Relaxed structures: RuIrNiCu

A uniaxial stress strained RuIrNiCu along [100]. Positive strain is tensile. Indices refer to the conventional cell of the ordered crystal (Pmm2). The atoms and the rest of the lattice relaxed, so that the only stress is the imposed one.

RuIrNiCu (Pmm2), -0.5% uniaxial strain along [100], relaxed in PBE (Quantum ESPRESSO) (doubtful):
{"group": "Pmm2", "cell": {"a": 2.673, "b": 3.725, "c": 5.184}, "sites": [["Cu", "1d", 0.5, 0.5, 0.2629], ["Ir", "1d", 0.5, 0.5, 0.7576], ["Ni", "1a", 0, 0, 0.4885], ["Ru", "1a", 0, 0, 0.991]]}

RuIrNiCu (Pmm2), -1% uniaxial strain along [100], relaxed in PBE (Quantum ESPRESSO) (doubtful):
{"group": "Pmm2", "cell": {"a": 2.66, "b": 3.735, "c": 5.186}, "sites": [["Cu", "1d", 0.5, 0.5, 0.2629], ["Ir", "1d", 0.5, 0.5, 0.7576], ["Ni", "1a", 0, 0, 0.4886], ["Ru", "1a", 0, 0, 0.9909]]}

RuIrNiCu (Pmm2), -1.5% uniaxial strain along [100], relaxed in PBE (Quantum ESPRESSO) (doubtful):
{"group": "Pmm2", "cell": {"a": 2.646, "b": 3.744, "c": 5.188}, "sites": [["Cu", "1d", 0.5, 0.5, 0.2628], ["Ir", "1d", 0.5, 0.5, 0.7577], ["Ni", "1a", 0, 0, 0.4887], ["Ru", "1a", 0, 0, 0.9908]]}

RuIrNiCu (Pmm2), -1.5% uniaxial strain along [100], other dimensions held, relaxed in PBE (Quantum ESPRESSO) (doubtful):
{"group": "Pmm2", "cell": {"a": 2.646, "b": 3.716, "c": 5.183}, "sites": [["Cu", "1d", 0.5, 0.5, 0.2629], ["Ir", "1d", 0.5, 0.5, 0.757], ["Ni", "1a", 0, 0, 0.4886], ["Ru", "1a", 0, 0, 0.9915]]}
